Monoclinic Mo2VS3Se3 from first principles

The starting structure is that of MoS2 (R3m), with 1/2 of the S replaced by Se and 1/3 of the Mo replaced by V in one ordered arrangement.

We optimised the atoms and lattice with plane-wave rev-vdW-DF2 in VASP, keeping the symmetry.

Computing times, on virtual CPUs of a shared AMD EPYC server
Method | k-points | One run
rev-vdW-DF2 (VASP) | 10×5×10 | not given
r2SCAN+D3(BJ) (VASP) | 10×5×10 | not given
PBEsol+DMFT (w2dynamics) | 10×6×10 | 13 min on 16 CPUs
One run is the wall time to compute the 9-atom cell from scratch, at fixed geometry with those k-points, plus any analysis of its bands, orbitals and charges, which differs between methods. DMFT's k-points and times are for primitive cells, which can have fewer atoms, and one run covers its bands and all the iterations of its loop.

The formation energy's elemental references include the S8 molecule. The density of states is a broadened average over interpolated bands, and can be 20% or more from the value at the Fermi level itself.

The crystal is monoclinic, Cm (No. 8), with a = 15.403 Å, b = 3.244 Å, c = 7.288 Å, β = 111.7°. Its sites are S 2a (0.9413, 0, 0.639), 2a (0.8329, 0, 0.903), 2a (0.2804, 0, 0.321); V 2a (0.3364, 0, 0.669); Se 2a (0.6182, 0, 0.961), 2a (0.4922, 0, 0.255), 2a (0.1645, 0, 0.596); Mo 2a (0.9988, 0, 0.994), 2a (0.6672, 0, 0.332).

Property | rev-vdW-DF2
Formation energy (eV/atom) | −0.853
Volume per atom (Å³) | 18.80
Density of states at E_F (states/eV per atom) | 0.43

It has no band gap in rev-vdW-DF2, and the states at the Fermi level are mainly V d and Mo d. The hybrid HSE06+D3(BJ) in the program VASP has no result, as it failed a test of convergence. Dynamical mean-field theory (PBEsol+DMFT in w2dynamics; U = 3.2 eV and J = 0.53 eV on Mo d; U = 4.9 eV and J = 0.64 eV on V d; a static U of 3 eV on S p and 3 eV on Se p) describes the paramagnet at 600 K. Such results depend on U and J, and some true Mott insulators stay metals. The paramagnet is a Fermi liquid. It has a mass enhancement of 1.2 and no large unscreened d moment.